Relaxed structures: Ag2F

In Ag2F, every F atom was replaced by H or O. Each began in the structure of Ag2F, and the atoms and the lattice relaxed within its symmetry.

Ag2F (P-3m1), relaxed in PBE (CP2K):
{"group": "P-3m1", "cell": {"a": 3.062, "c": 5.784}, "sites": [["Ag", "2d", "1/3", "2/3", 0.6929], ["F", "1a", 0, 0, 0]]}

Ag2H (P-3m1), relaxed in PBEsol (VASP):
{"group": "P-3m1", "cell": {"a": 2.921, "c": 4.887}, "sites": [["Ag", "2d", "1/3", "2/3", 0.7383], ["H", "1a", 0, 0, 0]]}

Ag2H (P-3m1), relaxed in PBE (CP2K):
{"group": "P-3m1", "cell": {"a": 2.985, "c": 5.041}, "sites": [["Ag", "2d", "1/3", "2/3", 0.7376], ["H", "1a", 0, 0, 0]]}

Ag2O (P-3m1), relaxed in PBEsol (VASP):
{"group": "P-3m1", "cell": {"a": 3.088, "c": 4.967}, "sites": [["Ag", "2d", "1/3", "2/3", 0.7094], ["O", "1a", 0, 0, 0]]}

Ag2O (P-3m1), relaxed in LDA (Quantum ESPRESSO):
{"group": "P-3m1", "cell": {"a": 3.03, "c": 4.941}, "sites": [["Ag", "2d", "1/3", "2/3", 0.7082], ["O", "1a", 0, 0, 0]]}

Ag2O (P-3m1), relaxed in PBE (CP2K):
{"group": "P-3m1", "cell": {"a": 3.213, "c": 4.993}, "sites": [["Ag", "2d", "1/3", "2/3", 0.7124], ["O", "1a", 0, 0, 0]]}

Ag2O (P-3m1), held on the lattice of Ag2F, relaxed in PBEsol (VASP):
{"group": "P-3m1", "cell": {"a": 2.944, "c": 5.73}, "sites": [["Ag", "2d", "1/3", "2/3", 0.7157], ["O", "1a", 0, 0, 0]]}

Ag2O (P-3m1), held on the lattice of Ag2F, relaxed in PBE (CP2K):
{"group": "P-3m1", "cell": {"a": 3.062, "c": 5.784}, "sites": [["Ag", "2d", "1/3", "2/3", 0.7201], ["O", "1a", 0, 0, 0]]}
